Relaxed structures: ScAl3

In ScAl3, every Sc atom was replaced by Cu or Lu. Each began in the structure of ScAl3, and the atoms and the lattice relaxed within its symmetry.

ScAl3 (Pm-3m), relaxed in LDA (GPAW):
{"group": "Pm-3m", "cell": {"a": 4.035}, "sites": [["Al", "3c", 0, 0.5, 0.5], ["Sc", "1a", 0, 0, 0]]}

CuAl3 (Pm-3m), relaxed in LDA (GPAW):
{"group": "Pm-3m", "cell": {"a": 3.859}, "sites": [["Al", "3c", 0, 0.5, 0.5], ["Cu", "1a", 0, 0, 0]]}

LuAl3 (Pm-3m), relaxed in LDA (GPAW):
{"group": "Pm-3m", "cell": {"a": 4.108}, "sites": [["Al", "3c", 0, 0.5, 0.5], ["Lu", "1a", 0, 0, 0]]}

LuAl3 (Pm-3m), relaxed in r2SCAN (GPAW):
{"group": "Pm-3m", "cell": {"a": 4.162}, "sites": [["Al", "3c", 0, 0.5, 0.5], ["Lu", "1a", 0, 0, 0]]}

LuAl3 (Pm-3m), held on the lattice of ScAl3, relaxed in PBE (VASP):
{"group": "Pm-3m", "cell": {"a": 4.106}, "sites": [["Al", "3c", 0, 0.5, 0.5], ["Lu", "1a", 0, 0, 0]]}

LuAl3 (Pm-3m), held on the lattice of ScAl3, relaxed in LDA (GPAW):
{"group": "Pm-3m", "cell": {"a": 4.035}, "sites": [["Al", "3c", 0, 0.5, 0.5], ["Lu", "1a", 0, 0, 0]]}

LuAl3 (Pm-3m), held on the lattice of ScAl3, relaxed in r2SCAN (GPAW):
{"group": "Pm-3m", "cell": {"a": 4.088}, "sites": [["Al", "3c", 0, 0.5, 0.5], ["Lu", "1a", 0, 0, 0]]}
